Relaxed structures: In2GaAl3N6

Shear strain was applied to In2GaAl3N6 between [100] and [010]. The strain is the decrease of the right angle between them, in hundredths of a radian. Indices refer to the conventional cell of the ordered crystal (Cm). Only the atoms relaxed in the strained cells.

In2GaAl3N6 (Cm), +1.5% shear strain between [100] and [010], relaxed in PBEsol (VASP):
12
Lattice="-0.0243 -3.2448 0 6.027 1.6675 0 -1.9515 -0.0146 7.4592" pbc="T T T"
Al 3.266 0.024 0.345
In 0.505 -1.618 0.774
N 0.408 0.006 2.112
N 3.346 0.028 2.238
In 4.487 -1.602 2.955
Al 1.802 0.014 3.339
N 1.748 -1.61 4.415
N -1.104 -0.002 5.07
Ga -0.018 -1.625 5.392
Al 3.099 -1.601 5.812
N 2.952 0.021 6.823
N 0.46 -1.61 7.269

In2GaAl3N6 (Cm), +3% shear strain between [100] and [010], relaxed in PBEsol (VASP):
12
Lattice="-0.0487 -3.2448 0 6.0392 1.7126 0 -1.9515 -0.0293 7.4592" pbc="T T T"
Al 3.267 0.048 0.345
In 0.492 -1.613 0.774
N 0.408 0.012 2.113
N 3.346 0.055 2.238
In 4.475 -1.583 2.955
Al 1.802 0.028 3.339
N 1.736 -1.598 4.415
N -1.105 -0.004 5.069
Ga -0.03 -1.628 5.392
Al 3.087 -1.58 5.812
N 2.952 0.041 6.823
N 0.448 -1.597 7.269

In2GaAl3N6 (Cm), +4.5% shear strain between [100] and [010], relaxed in PBEsol (VASP):
12
Lattice="-0.073 -3.2448 0 6.0513 1.7578 0 -1.9515 -0.0439 7.4592" pbc="T T T"
Al 3.267 0.072 0.345
In 0.481 -1.609 0.774
N 0.408 0.018 2.114
N 3.345 0.083 2.238
In 4.463 -1.563 2.954
Al 1.802 0.042 3.339
N 1.725 -1.585 4.416
N -1.105 -0.006 5.068
Ga -0.042 -1.631 5.392
Al 3.076 -1.558 5.812
N 2.952 0.062 6.824
N 0.435 -1.585 7.269
